TaRhIrAl (Pmmm)

TaRhIrAl was derived from TaRuIrAl (Pmmm; itself made from RuAl by substitution) by replacing Ru by Rh.

Method
PBEsol: plane-wave DFT (our DFT code), gave the structure
HSE06: hybrid DFT (our DFT code), relaxed for itself
MACE-MPA-0: machine-learned potential, relaxed for itself
r2SCAN: meta-GGA DFT (our DFT code), relaxed for itself

Computing times, on virtual CPUs of a shared Intel Xeon server
Method | k-points | One run
PBEsol (our DFT code) | 10×8×8 | 80 s on 1 CPU
r2SCAN (our DFT code) | 10×8×8 | 73 s on 1 CPU
rMS-RPBEl (VASP) | 10×8×8 | not given
HSEsol (our DFT code) | 8×7×7 | 3.2 min on 2 CPUs
HSE06 (our DFT code) | 8×7×7 | 2.5 min on 2 CPUs
RPA@r2SCAN (VASP) | n/a | not given
MACE-MPA-0 | n/a | under 1 s on 1 CPU
PBEsol+DMFT (w2dynamics) | 14×12×12 | not given
One run is the wall time to compute the 4-atom cell from scratch, at fixed geometry with those k-points, plus any analysis of its bands, orbitals and charges, which differs between methods. The RPA's time for a cell covers about twenty starts of its program, on the primitive cell and several k-meshes, which count as one run. DMFT's k-points and times are for primitive cells, which can have fewer atoms, and one run covers its bands and all the iterations of its loop.

A machine-learned potential finds that this structure, once disturbed, distorts and gains at least 21 meV per atom. HSE06 tends to make a metal's bands too wide and its moments too large, so a GGA is often nearer to measurement. The density of states is a broadened average over interpolated bands, and can be 20% or more from the value at the Fermi level itself.

Structure
The crystal is orthorhombic (Pmmm). Its primitive cell in POSCAR format:
TaRhIrAl
1.0
3.5729 0 0
0 4.0993 0
0 0 4.0318
Al Rh Ta Ir
1 1 1 1
Direct
0 0.5 0.5
0.5 0.5 0
0 0 0
0.5 0 0.5

Stability
At 0 K, PBEsol finds it unstable, with imaginary vibration at the zone centre (down to 40i cm⁻¹), though the hybrid HSEsol in our DFT code finds no imaginary vibration at the zone centre. The RPA's numerical error is about 5 meV per atom in a crystal with a clear gap and 15 in one without, or at times three times that, so it doesn't resolve smaller differences. In RPA@r2SCAN (VASP), at the PBEsol geometry and so with some strain energy, this crystal's formation energy from the elements is −0.616 eV/atom.

Properties
Property | Method and value
Formation energy (eV/atom) | PBEsol gives −0.595, HSE06 gives −0.793, MACE-MPA-0 gives −0.654, r2SCAN gives −0.666
Volume per atom (Å³) | PBEsol gives 14.76, HSE06 gives 14.83, MACE-MPA-0 gives 15.00, r2SCAN gives 14.93
Bulk modulus (GPa) | PBEsol gives 251, MACE-MPA-0 gives 265, r2SCAN gives 250
Density of states at E_F (states/eV per atom) | PBEsol gives 0.71, HSE06 gives 0.44, r2SCAN gives 0.64
Shear modulus (GPa) | PBEsol gives 80, MACE-MPA-0 gives 79, r2SCAN gives 84
Debye temperature from elasticity (K) | PBEsol gives 324, MACE-MPA-0 gives 324, r2SCAN gives 334

It has no band gap in PBEsol, and the states at the Fermi level are mainly Ta d and Rh d. It has none in HSEsol or HSE06 either. Dynamical mean-field theory (PBEsol+DMFT in w2dynamics; U = 4.5 eV and J = 0.67 eV on Rh d) describes the paramagnet at 600 K. Such results depend on U and J. The paramagnet is a Fermi liquid. It has a mass enhancement of 1.0 and no large unscreened d moment.